Crystal record: Y2Nb2SiO9 (C2/m)

This crystal was modelled from La2Ti2SiO9 (C2/m) by replacing Ti by Nb, then replacing La by Y.

VASP relaxed the cell in PBEsol, with PBE PAW potentials (O, Si, Y_sv, Nb_sv), a 520 eV cutoff, Gaussian smearing of 0.1 eV. That geometry also served for the hybrid HSE06 (VASP) and r2SCAN (VASP). A copy was also relaxed with the machine-learned potential SevenNet-0.

Computing times, on virtual CPUs of a shared Intel Xeon server
Method | k-points | One run
PBEsol (VASP) | 6×6×4 | 4.6 min on 16 CPUs
r2SCAN (VASP) | 6×6×4 | 9.9 min on 16 CPUs
HSE06 (VASP) | 3×3×2 | 68 min on 16 CPUs
SevenNet-0 | n/a | under 1 s on 1 CPU
One run is the wall time to compute the 28-atom cell from scratch, at fixed geometry with those k-points, plus any analysis of its bands, orbitals and charges, which differs between methods.

data_Y2Nb2SiO9
_symmetry_space_group_name_H-M 'C2/m'
_symmetry_Int_Tables_number 12
_cell_length_a 16.514
_cell_length_b 5.842
_cell_length_c 7.548
_cell_angle_alpha 90
_cell_angle_beta 112.12
_cell_angle_gamma 90
loop_
_atom_site_label
_atom_site_fract_x
_atom_site_fract_y
_atom_site_fract_z
O1 0 0.2399 0.5
O2 0.0111 0 0.2105
O3 0.7737 0 0.1064
O4 0.3536 0 0.2333
O5 0.5164 0 0.1948
O6 0.1282 0.2699 0.0667
O7 0.1692 0.25 0.4983
Si1 0.3296 0 0.0015
Nb1 0 0.221 0
Nb2 0.4263 0 0.5378
Y1 0.1094 0 0.6498
Y2 0.2178 0 0.3291

Method | Band gap (eV) | Formation energy (eV/atom) | Volume per atom (Å³)
PBEsol | 0.03 | −3.043 | 12.05
HSE06 | 1.10 | n/a | n/a
SevenNet-0 | n/a | −2.916 | 12.52
r2SCAN | 0.22 | n/a | n/a

At 0 K, SevenNet-0 finds almost no stiffness against one strain.